Cubic BiPbGeTaO6 from first principles

BiPbGeTaO6 was derived from ScPb2TaO6 (Fm-3m) by replacing Sc by Fe, then replacing 50% of the Pb by Ge in an ordered pattern, then replacing Fe by Bi.

The geometry is from PBE (GPAW, 800 eV cutoff) under symmetry constraints. Values from the machine-learned potential PET-OMat-S follow a separate relaxation.

Computing times, on virtual CPUs of a shared server
Method | k-points | One run
PBE (GPAW) | 7×7×7 | 1.8 min on 4 CPUs
LAK (VASP) | 7×7×7 | not given
PET-OMat-S | n/a | under 1 s on 1 CPU
One run is the wall time to compute the 10-atom cell from scratch, at fixed geometry with those k-points, plus any analysis of its bands, orbitals and charges, which differs between methods.

A machine-learned potential finds that this structure, once disturbed, distorts and gains at least 318 meV per atom. The density of states is a broadened average over interpolated bands, and can be 20% or more from the value at the Fermi level itself. The orbitals' densities at the program's own Fermi level add up to more than the PBE density of states. Two such values in three are over 10% too low, and some by half.

The crystal is cubic (F-43m). Its primitive cell in fractional coordinates:
a, b, c = 6.042, 6.042, 6.042 Å; α, β, γ = 60°, 60°, 60°
O 0.2676 0.2676 0.7324
O 0.7324 0.7324 0.2676
O 0.7324 0.2676 0.7324
O 0.2676 0.7324 0.2676
O 0.2676 0.7324 0.7324
O 0.7324 0.2676 0.2676
Bi 0 0 0
Ta 0.5 0.5 0.5
Ge 0.25 0.25 0.25
Pb 0.75 0.75 0.75

At 0 K, PET-OMat-S finds it unstable, with imaginary vibration at the zone centre (down to 236i cm⁻¹).

Formation energy (eV/atom): PBE gives −1.378
Volume per atom (Å³): PBE gives 15.60, PET-OMat-S gives 15.53
Density of states at E_F (states/eV per atom): PBE gives 0.08

It has no band gap in PBE, and the states at the Fermi level are mainly O p and Ge p.